Relaxed structures: CuS

The amount of As in CuS was varied, by putting it in place of one S atom (4-fold site) in cells of 36 and 12 atoms. In each cell the atoms and the lattice relaxed.

As substituting for S (4-fold site) in CuS (P63/mmc), 5.56% As, relaxed in r2SCAN (VASP):
{"group": "P31m", "cell": {"a": 6.54, "c": 16.393}, "sites": [["As", "1a", 0, 0, 0.5689], ["Cu", "3c", 0, 0.3313, 0.7414], ["Cu", "3c", 0, 0.3333, 0.1072], ["Cu", "3c", 0, 0.334, 0.3919], ["Cu", "3c", 0, 0.6516, 0.6116], ["Cu", "3c", 0, 0.6665, 0.8953], ["Cu", "3c", 0, 0.6667, 0.2486], ["S", "1a", 0, 0, 0.0643], ["S", "1a", 0, 0, 0.4346], ["S", "1a", 0, 0, 0.9366], ["S", "2b", "1/3", "2/3", 0.0644], ["S", "2b", "1/3", "2/3", 0.4354], ["S", "2b", "1/3", "2/3", 0.5628], ["S", "2b", "1/3", "2/3", 0.9367], ["S", "3c", 0, 0.3333, 0.2495], ["S", "3c", 0, 0.6646, 0.7534]]}

As substituting for S (4-fold site) in CuS (P63/mmc), 5.56% As, relaxed in PBE (VASP):
{"group": "P31m", "cell": {"a": 6.602, "c": 16.559}, "sites": [["As", "1a", 0, 0, 0.5707], ["Cu", "3c", 0, 0.3298, 0.7366], ["Cu", "3c", 0, 0.3332, 0.3923], ["Cu", "3c", 0, 0.3333, 0.1074], ["Cu", "3c", 0, 0.649, 0.6128], ["Cu", "3c", 0, 0.6665, 0.8958], ["Cu", "3c", 0, 0.6666, 0.2492], ["S", "1a", 0, 0, 0.0643], ["S", "1a", 0, 0, 0.4359], ["S", "1a", 0, 0, 0.9367], ["S", "2b", "1/3", "2/3", 0.0644], ["S", "2b", "1/3", "2/3", 0.4354], ["S", "2b", "1/3", "2/3", 0.5626], ["S", "2b", "1/3", "2/3", 0.9369], ["S", "3c", 0, 0.3333, 0.2498], ["S", "3c", 0, 0.6634, 0.7541]]}

As substituting for S (4-fold site) in CuS (P63/mmc), 16.7% As, relaxed in r2SCAN (VASP):
12
Lattice="3.7719 0 0 -1.8859 3.2665 0 0 0 16.5837" pbc="T T T"
S 0 0 1.03
Cu 0 2.178 1.693
S 0 2.178 4.001
Cu 1.886 1.089 4.467
Cu 0 2.178 6.274
As 0 0 7.218
S 0 0 9.412
Cu 1.886 1.089 10.161
Cu 0 2.178 12.409
S 1.886 1.089 12.495
Cu 1.886 1.089 14.823
S 0 0 15.519

As substituting for S (4-fold site) in CuS (P63/mmc), 16.7% As, relaxed in PBE (VASP):
12
Lattice="3.8103 0 0 -1.9051 3.2998 0 0 0 16.7511" pbc="T T T"
S 0 0 1.031
Cu 0 2.2 1.698
S 0 2.2 4.029
Cu 1.905 1.1 4.555
Cu 0 2.2 6.317
As 0 0 7.281
S 0 0 9.505
Cu 1.905 1.1 10.234
S 1.905 1.1 12.592
Cu 0 2.2 12.646
Cu 1.905 1.1 14.949
S 0 0 15.668
